Relaxed structures: CdZn2STe2

In CdZn2STe2, every Zn atom was replaced by Be, Mg or Hg. Each began in the structure of CdZn2STe2, and the atoms and the lattice relaxed within its symmetry.

CdZn2STe2 (C222), relaxed in SOGGA (VASP):
{"group": "C222", "cell": {"a": 4.178, "b": 7.129, "c": 9.515}, "sites": [["Cd", "2b", 0, 0.5, 0], ["S", "2c", 0, 0.5, 0.5], ["Te", "4k", 0.25, 0.25, 0.1959], ["Zn", "4k", 0.25, 0.25, 0.6354]]}

CdZn2STe2 (C222), relaxed in HISS (our DFT code):
{"group": "C222", "cell": {"a": 4.23, "b": 7.194, "c": 9.667}, "sites": [["Cd", "2b", 0, 0.5, 0], ["S", "2c", 0, 0.5, 0.5], ["Te", "4k", 0.25, 0.25, 0.1938], ["Zn", "4k", 0.25, 0.25, 0.6387]]}

CdBe2STe2 (C222), relaxed in PBEsol (our DFT code):
{"group": "C222", "cell": {"a": 3.885, "b": 6.925, "c": 9.213}, "sites": [["Be", "4k", 0.25, 0.25, 0.6272], ["Cd", "2b", 0, 0.5, 0], ["S", "2c", 0, 0.5, 0.5], ["Te", "4k", 0.25, 0.25, 0.2117]]}

CdBe2STe2 (C222), relaxed in SOGGA (VASP):
{"group": "C222", "cell": {"a": 3.867, "b": 6.898, "c": 9.179}, "sites": [["Be", "4k", 0.25, 0.25, 0.6256], ["Cd", "2b", 0, 0.5, 0], ["S", "2c", 0, 0.5, 0.5], ["Te", "4k", 0.25, 0.25, 0.2123]]}

CdBe2STe2 (C222), relaxed in HSE06 (our DFT code):
{"group": "C222", "cell": {"a": 3.911, "b": 6.962, "c": 9.307}, "sites": [["Be", "4k", 0.25, 0.25, 0.6292], ["Cd", "2b", 0, 0.5, 0], ["S", "2c", 0, 0.5, 0.5], ["Te", "4k", 0.25, 0.25, 0.2116]]}

CdBe2STe2 (C222), relaxed in HISS (our DFT code):
{"group": "C222", "cell": {"a": 3.913, "b": 6.951, "c": 9.291}, "sites": [["Be", "4k", 0.25, 0.25, 0.6304], ["Cd", "2b", 0, 0.5, 0], ["S", "2c", 0, 0.5, 0.5], ["Te", "4k", 0.25, 0.25, 0.2103]]}

CdMg2STe2 (C222), relaxed in PBEsol (our DFT code):
{"group": "C222", "cell": {"a": 4.449, "b": 7.095, "c": 10.045}, "sites": [["Cd", "2b", 0, 0.5, 0], ["Mg", "4k", 0.25, 0.25, 0.6455], ["S", "2c", 0, 0.5, 0.5], ["Te", "4k", 0.25, 0.25, 0.1842]]}

CdMg2STe2 (C222), relaxed in SOGGA (VASP):
{"group": "C222", "cell": {"a": 4.437, "b": 7.049, "c": 10.027}, "sites": [["Cd", "2b", 0, 0.5, 0], ["Mg", "4k", 0.25, 0.25, 0.6453], ["S", "2c", 0, 0.5, 0.5], ["Te", "4k", 0.25, 0.25, 0.1845]]}

CdMg2STe2 (C222), relaxed in HSE06 (our DFT code):
{"group": "C222", "cell": {"a": 4.448, "b": 7.175, "c": 10.122}, "sites": [["Cd", "2b", 0, 0.5, 0], ["Mg", "4k", 0.25, 0.25, 0.6447], ["S", "2c", 0, 0.5, 0.5], ["Te", "4k", 0.25, 0.25, 0.185]]}

CdMg2STe2 (C222), relaxed in HISS (our DFT code):
{"group": "C222", "cell": {"a": 4.438, "b": 7.166, "c": 10.094}, "sites": [["Cd", "2b", 0, 0.5, 0], ["Mg", "4k", 0.25, 0.25, 0.645], ["S", "2c", 0, 0.5, 0.5], ["Te", "4k", 0.25, 0.25, 0.1841]]}

CdHg2STe2 (C222), unstable to distortion according to a learned potential, relaxed in PBEsol (our DFT code):
{"group": "C222", "cell": {"a": 4.522, "b": 7.466, "c": 9.846}, "sites": [["Cd", "2b", 0, 0.5, 0], ["Hg", "4k", 0.25, 0.25, 0.6468], ["S", "2c", 0, 0.5, 0.5], ["Te", "4k", 0.25, 0.25, 0.1793]]}

CdHg2STe2 (C222), unstable to distortion according to a learned potential, relaxed in SOGGA (VASP):
{"group": "C222", "cell": {"a": 4.501, "b": 7.436, "c": 9.802}, "sites": [["Cd", "2b", 0, 0.5, 0], ["Hg", "4k", 0.25, 0.25, 0.6467], ["S", "2c", 0, 0.5, 0.5], ["Te", "4k", 0.25, 0.25, 0.1796]]}

CdHg2STe2 (C222), unstable to distortion according to a learned potential, relaxed in HSE06 (our DFT code):
{"group": "C222", "cell": {"a": 4.549, "b": 7.523, "c": 10.0}, "sites": [["Cd", "2b", 0, 0.5, 0], ["Hg", "4k", 0.25, 0.25, 0.6478], ["S", "2c", 0, 0.5, 0.5], ["Te", "4k", 0.25, 0.25, 0.1793]]}

CdHg2STe2 (C222), unstable to distortion according to a learned potential, relaxed in HISS (our DFT code):
{"group": "C222", "cell": {"a": 4.518, "b": 7.478, "c": 9.956}, "sites": [["Cd", "2b", 0, 0.5, 0], ["Hg", "4k", 0.25, 0.25, 0.6477], ["S", "2c", 0, 0.5, 0.5], ["Te", "4k", 0.25, 0.25, 0.1796]]}
